Computed properties of Ba3GeSn2O9 (P-3m1)

Ba3GeSn2O9 was built from Ba3PbSn2O9 (P-3m1) by replacing Pb by Ge.

r2SCAN: meta-GGA DFT (our DFT code), gave the structure
HSE06: hybrid DFT (our DFT code), relaxed for itself
PBEsol: plane-wave DFT (our DFT code), relaxed for itself
SevenNet-0: machine-learned potential, relaxed for itself

Computing times, on virtual CPUs of a shared AMD EPYC server
Method | k-points | One run
r2SCAN (our DFT code) | 7×7×5 | 54 s on 1 CPU
PBEsol (our DFT code) | 7×7×5 | 40 s on 1 CPU
SCAN (VASP) | 7×7×5 | not given
mBEEF (VASP) | 7×7×5 | not given
HSE03 (our DFT code) | 7×7×5 | 39 s on 8 CPUs
HSE06 (our DFT code) | 7×7×5 | 40 s on 8 CPUs
SevenNet-0 | n/a | under 1 s on 1 CPU
One run is the wall time to compute the 15-atom cell from scratch, at fixed geometry with those k-points, plus any analysis of its bands, orbitals and charges, which differs between methods.

Property | Method and value
Band gap (eV) | r2SCAN gives 1.03, HSE06 gives 2.11, PBEsol gives 0.38
Formation energy (eV/atom) | r2SCAN gives −2.417, HSE06 gives −2.219, PBEsol gives −2.283, SevenNet-0 gives −2.193
Volume per atom (Å³) | r2SCAN gives 13.33, HSE06 gives 13.23, PBEsol gives 13.24, SevenNet-0 gives 13.89
Bulk modulus (GPa) | PBEsol gives 155, SevenNet-0 gives 135
Shear modulus (GPa) | PBEsol gives 102, SevenNet-0 gives 86
Debye temperature from elasticity (K) | PBEsol gives 523, SevenNet-0 gives 485

In r2SCAN the gap is indirect; the valence edge is mainly O p; the conduction edge is mainly Sn s, O s and Ge s.

At 0 K, r2SCAN finds no imaginary vibration at the zone centre.

data_Ba3GeSn2O9
_symmetry_space_group_name_H-M 'P-3m1'
_symmetry_Int_Tables_number 164
_cell_length_a 5.732
_cell_length_b 5.732
_cell_length_c 7.027
_cell_angle_alpha 90
_cell_angle_beta 90
_cell_angle_gamma 120
loop_
_atom_site_label
_atom_site_fract_x
_atom_site_fract_y
_atom_site_fract_z
O1 0 0.5 0
O2 0.3198 0.1599 0.3414
Sn1 0.6667 0.3333 0.1734
Ba1 0 0 0
Ba2 0.3333 0.6667 0.3352
Ge1 0 0 0.5